Computed properties of LaCoBC (Cc)

This crystal was built from LaCoC2 (Cc) by replacing 50% of the C by B in an ordered pattern.

Method
Structure relaxed by r2SCAN in our DFT code. Also run on that structure: the hybrid HSE06 (our DFT code). Relaxed separately: PBEsol (our DFT code) and the machine-learned potential MACE-MPA-0.

Computing times, on virtual CPUs of a shared AMD EPYC server
Method | k-points | One run
r2SCAN (our DFT code) | 10×10×5 | 2 min on 1 CPU
r2SCAN (VASP) | 10×10×5 | not given
PBEsol (our DFT code) | 10×10×5 | 74 s on 1 CPU
HLE17 (VASP) | 10×10×5 | not given
SCAN (VASP) | 10×10×5 | not given
HSE06 (our DFT code) | 10×10×5 | 2.1 min on 6 CPUs
MACE-MPA-0 | n/a | under 1 s on 1 CPU
PBEsol+DMFT (w2dynamics) | 10×10×6 | not given
One run is the wall time to compute the 8-atom cell from scratch, at fixed geometry with those k-points, plus any analysis of its bands, orbitals and charges, which differs between methods. DMFT's k-points and times are for primitive cells, which can have fewer atoms, and one run covers its bands and all the iterations of its loop.

The properties listed below are for a state with no moment on Co. The formation energy's elemental references include diamond-cubic C. HSE06 tends to make a metal's bands too wide and its moments too large, so a GGA is often nearer to measurement. The density of states is a broadened average over interpolated bands, and can be 20% or more from the value at the Fermi level itself. A review of the runs doubts the density of states, as the average over energy may be far from the value at the Fermi level itself, and can even change the other way.

Properties
Property | r2SCAN | HSE06 | PBEsol | MACE-MPA-0
Formation energy (eV/atom) | −0.306 | n/a | −0.287 | −0.353
Volume per atom (Å³) | 14.23 | n/a | 13.82 | 14.04
Bulk modulus (GPa) | n/a | n/a | n/a | 145
Density of states within 0.4 eV of E_F (states/eV per atom) | 0.59 | 0.36 | 0.62 | n/a

It has no band gap in r2SCAN. It has none in HSE06 either. Dynamical mean-field theory (PBEsol+DMFT in w2dynamics; U = 7.3 eV and J = 0.88 eV on Co d; no 4f states) describes the paramagnet at 600 K. Such results depend on U and J. The paramagnet is a Fermi liquid. It has a mass enhancement of 1.5 and no large unscreened d moment.

Stability
At 0 K, MACE-MPA-0 finds no imaginary vibration in a supercell of 32 atoms. Its r2SCAN energy of mixing from LaCoC2 and LaCoB2 in the Cc structure is −15 meV/atom.

Structure
Monoclinic, Cc (No. 9), with a = 5.574 Å, b = 5.592 Å, c = 7.467 Å, β = 102.0°
B 4a (0.171, 0.681, 0.228)
C 4a (0.011, 0.564, 0.067)
Co 4a (0.440, 0.064, 0.807)
La 4a (0.005, 0.076, 0.011)